Relaxed structures: NbSnPtTe6

Biaxial strain was applied to NbSnPtTe6 in the (0001) plane. Positive strain is tensile. The atoms and the rest of the lattice relaxed, so that the only stress is the imposed one.

NbSnPtTe6 (R3), -2% biaxial strain in the (0001) plane, relaxed in r2SCAN+rVV10:
{"group": "R3", "cell": {"a": 7.054, "c": 18.074}, "sites": [["Nb", "3a", 0, 0, 0.3321], ["Pt", "3a", 0, 0, 0.0003], ["Sn", "3a", 0, 0, 0.6687], ["Te", "9b", 0.0065, 0.3732, 0.7531], ["Te", "9b", 0.0112, 0.6451, 0.5799]]}

NbSnPtTe6 (R3), -2% biaxial strain in the (0001) plane, relaxed in rVV10:
{"group": "R3", "cell": {"a": 7.208, "c": 18.047}, "sites": [["Nb", "3a", 0, 0, 0.6681], ["Pt", "3a", 0, 0, 0.9993], ["Sn", "3a", 0, 0, 0.3315], ["Te", "9b", 0.0356, 0.6931, 0.7552], ["Te", "9b", 0.0435, 0.3367, 0.5785]]}

NbSnPtTe6 (R3), -1% biaxial strain in the (0001) plane, relaxed in r2SCAN+rVV10:
{"group": "R3", "cell": {"a": 7.126, "c": 17.81}, "sites": [["Nb", "3a", 0, 0, 0.3328], ["Pt", "3a", 0, 0, 0.0004], ["Sn", "3a", 0, 0, 0.668], ["Te", "9b", 0.0066, 0.3741, 0.753], ["Te", "9b", 0.011, 0.6433, 0.5799]]}

NbSnPtTe6 (R3), -1% biaxial strain in the (0001) plane, relaxed in rVV10:
{"group": "R3", "cell": {"a": 7.282, "c": 17.824}, "sites": [["Nb", "3a", 0, 0, 0.6676], ["Pt", "3a", 0, 0, 0.9992], ["Sn", "3a", 0, 0, 0.3321], ["Te", "9b", 0.0368, 0.6944, 0.755], ["Te", "9b", 0.0443, 0.3368, 0.5787]]}

NbSnPtTe6 (R3), +1% biaxial strain in the (0001) plane, relaxed in r2SCAN+rVV10:
{"group": "R3", "cell": {"a": 7.27, "c": 17.366}, "sites": [["Nb", "3a", 0, 0, 0.6666], ["Pt", "3a", 0, 0, 0.9993], ["Sn", "3a", 0, 0, 0.3328], ["Te", "9b", 0.0371, 0.6928, 0.7531], ["Te", "9b", 0.0434, 0.3399, 0.5807]]}

NbSnPtTe6 (R3), +1% biaxial strain in the (0001) plane, relaxed in rVV10:
{"group": "R3", "cell": {"a": 7.429, "c": 17.411}, "sites": [["Nb", "3a", 0, 0, 0.6668], ["Pt", "3a", 0, 0, 0.999], ["Sn", "3a", 0, 0, 0.3331], ["Te", "9b", 0.0388, 0.6965, 0.7545], ["Te", "9b", 0.0464, 0.337, 0.5792]]}

NbSnPtTe6 (R3), +2% biaxial strain in the (0001) plane, relaxed in r2SCAN+rVV10:
{"group": "R3", "cell": {"a": 7.342, "c": 17.163}, "sites": [["Nb", "3a", 0, 0, 0.6664], ["Pt", "3a", 0, 0, 0.9992], ["Sn", "3a", 0, 0, 0.3331], ["Te", "9b", 0.0383, 0.694, 0.7529], ["Te", "9b", 0.0448, 0.3398, 0.5809]]}

NbSnPtTe6 (R3), +2% biaxial strain in the (0001) plane, relaxed in rVV10:
{"group": "R3", "cell": {"a": 7.502, "c": 17.218}, "sites": [["Nb", "3a", 0, 0, 0.6665], ["Pt", "3a", 0, 0, 0.9989], ["Sn", "3a", 0, 0, 0.3335], ["Te", "9b", 0.0397, 0.6974, 0.7543], ["Te", "9b", 0.0477, 0.337, 0.5794]]}

NbSnPtTe6 (R3), +2% biaxial strain in the (0001) plane, other dimensions held, relaxed in r2SCAN+rVV10:
{"group": "R3", "cell": {"a": 7.342, "c": 17.578}, "sites": [["Nb", "3a", 0, 0, 0.6659], ["Pt", "3a", 0, 0, 0.9994], ["Sn", "3a", 0, 0, 0.3335], ["Te", "9b", 0.0398, 0.696, 0.7513], ["Te", "9b", 0.0446, 0.341, 0.5824]]}

NbSnPtTe6 (R3), +2% biaxial strain in the (0001) plane, other dimensions held, relaxed in rVV10:
{"group": "R3", "cell": {"a": 7.502, "c": 17.611}, "sites": [["Nb", "3a", 0, 0, 0.6659], ["Pt", "3a", 0, 0, 0.9992], ["Sn", "3a", 0, 0, 0.3339], ["Te", "9b", 0.0415, 0.7, 0.753], ["Te", "9b", 0.048, 0.3383, 0.5807]]}
